Relaxed structures: Sc2BC2

In Sc2BC2, every B atom was replaced by Al, P or Ga. Each began in the structure of Sc2BC2, and the atoms and the lattice relaxed within its symmetry.

Sc2BC2 (I4/mmm), relaxed in AM05 (VASP):
{"group": "I4/mmm", "cell": {"a": 3.3, "c": 10.61}, "sites": [["B", "2a", 0, 0, 0], ["C", "4e", 0, 0, 0.1399], ["Sc", "4e", 0, 0, 0.3486]]}

Sc2BC2 (I4/mmm), relaxed in r2SCAN+rVV10 (our DFT code):
{"group": "I4/mmm", "cell": {"a": 3.325, "c": 10.643}, "sites": [["B", "2a", 0, 0, 0], ["C", "4e", 0, 0, 0.1388], ["Sc", "4e", 0, 0, 0.3479]]}

Sc2AlC2 (I4/mmm), relaxed in PBEsol (our DFT code):
{"group": "I4/mmm", "cell": {"a": 3.283, "c": 12.451}, "sites": [["Al", "2a", 0, 0, 0], ["C", "4e", 0, 0, 0.1567], ["Sc", "4e", 0, 0, 0.3379]]}

Sc2AlC2 (I4/mmm), relaxed in AM05 (VASP):
{"group": "I4/mmm", "cell": {"a": 3.284, "c": 12.457}, "sites": [["Al", "2a", 0, 0, 0], ["C", "4e", 0, 0, 0.1568], ["Sc", "4e", 0, 0, 0.3382]]}

Sc2AlC2 (I4/mmm), relaxed in r2SCAN+rVV10 (our DFT code):
{"group": "I4/mmm", "cell": {"a": 3.312, "c": 12.481}, "sites": [["Al", "2a", 0, 0, 0], ["C", "4e", 0, 0, 0.1555], ["Sc", "4e", 0, 0, 0.3378]]}

Sc2AlC2 (I4/mmm), relaxed in PBE (CP2K):
{"group": "I4/mmm", "cell": {"a": 3.317, "c": 12.507}, "sites": [["Al", "2a", 0, 0, 0], ["C", "4e", 0, 0, 0.1561], ["Sc", "4e", 0, 0, 0.3378]]}

Sc2PC2 (I4/mmm), unstable to distortion according to a learned potential, relaxed in PBEsol (our DFT code):
{"group": "I4/mmm", "cell": {"a": 3.302, "c": 11.377}, "sites": [["C", "4e", 0, 0, 0.1534], ["P", "2a", 0, 0, 0], ["Sc", "4e", 0, 0, 0.3471]]}

Sc2PC2 (I4/mmm), unstable to distortion according to a learned potential, relaxed in AM05 (VASP):
{"group": "I4/mmm", "cell": {"a": 3.304, "c": 11.375}, "sites": [["C", "4e", 0, 0, 0.1533], ["P", "2a", 0, 0, 0], ["Sc", "4e", 0, 0, 0.3473]]}

Sc2PC2 (I4/mmm), unstable to distortion according to a learned potential, relaxed in r2SCAN+rVV10 (our DFT code):
{"group": "I4/mmm", "cell": {"a": 3.327, "c": 11.415}, "sites": [["C", "4e", 0, 0, 0.1529], ["P", "2a", 0, 0, 0], ["Sc", "4e", 0, 0, 0.3475]]}

Sc2PC2 (I4/mmm), unstable to distortion according to a learned potential, relaxed in PBE (CP2K):
{"group": "I4/mmm", "cell": {"a": 3.337, "c": 11.458}, "sites": [["C", "4e", 0, 0, 0.1531], ["P", "2a", 0, 0, 0], ["Sc", "4e", 0, 0, 0.3468]]}

Sc2GaC2 (I4/mmm), relaxed in PBEsol (our DFT code):
{"group": "I4/mmm", "cell": {"a": 3.31, "c": 12.228}, "sites": [["C", "4e", 0, 0, 0.1565], ["Ga", "2a", 0, 0, 0], ["Sc", "4e", 0, 0, 0.3375]]}

Sc2GaC2 (I4/mmm), relaxed in AM05 (VASP):
{"group": "I4/mmm", "cell": {"a": 3.314, "c": 12.217}, "sites": [["C", "4e", 0, 0, 0.1563], ["Ga", "2a", 0, 0, 0], ["Sc", "4e", 0, 0, 0.3377]]}

Sc2GaC2 (I4/mmm), relaxed in r2SCAN+rVV10 (our DFT code):
{"group": "I4/mmm", "cell": {"a": 3.336, "c": 12.259}, "sites": [["C", "4e", 0, 0, 0.1557], ["Ga", "2a", 0, 0, 0], ["Sc", "4e", 0, 0, 0.3376]]}

Sc2GaC2 (I4/mmm), relaxed in PBE (CP2K):
{"group": "I4/mmm", "cell": {"a": 3.348, "c": 12.37}, "sites": [["C", "4e", 0, 0, 0.1565], ["Ga", "2a", 0, 0, 0], ["Sc", "4e", 0, 0, 0.3365]]}

Sc2PC2 (I4/mmm), held on the lattice of Sc2BC2, relaxed in r2SCAN (our DFT code):
{"group": "I4/mmm", "cell": {"a": 3.333, "c": 10.659}, "sites": [["C", "4e", 0, 0, 0.1578], ["P", "2a", 0, 0, 0], ["Sc", "4e", 0, 0, 0.3518]]}

Sc2PC2 (I4/mmm), held on the lattice of Sc2BC2, relaxed in PBEsol (our DFT code):
{"group": "I4/mmm", "cell": {"a": 3.297, "c": 10.602}, "sites": [["C", "4e", 0, 0, 0.1588], ["P", "2a", 0, 0, 0], ["Sc", "4e", 0, 0, 0.3523]]}

Sc2PC2 (I4/mmm), held on the lattice of Sc2BC2, relaxed in AM05 (VASP):
{"group": "I4/mmm", "cell": {"a": 3.3, "c": 10.61}, "sites": [["C", "4e", 0, 0, 0.1588], ["P", "2a", 0, 0, 0], ["Sc", "4e", 0, 0, 0.3524]]}

Sc2PC2 (I4/mmm), held on the lattice of Sc2BC2, relaxed in r2SCAN+rVV10 (our DFT code):
{"group": "I4/mmm", "cell": {"a": 3.325, "c": 10.643}, "sites": [["C", "4e", 0, 0, 0.158], ["P", "2a", 0, 0, 0], ["Sc", "4e", 0, 0, 0.352]]}

Sc2PC2 (I4/mmm), held on the lattice of Sc2BC2, relaxed in PBE (CP2K):
{"group": "I4/mmm", "cell": {"a": 3.335, "c": 10.673}, "sites": [["C", "4e", 0, 0, 0.1583], ["P", "2a", 0, 0, 0], ["Sc", "4e", 0, 0, 0.3517]]}
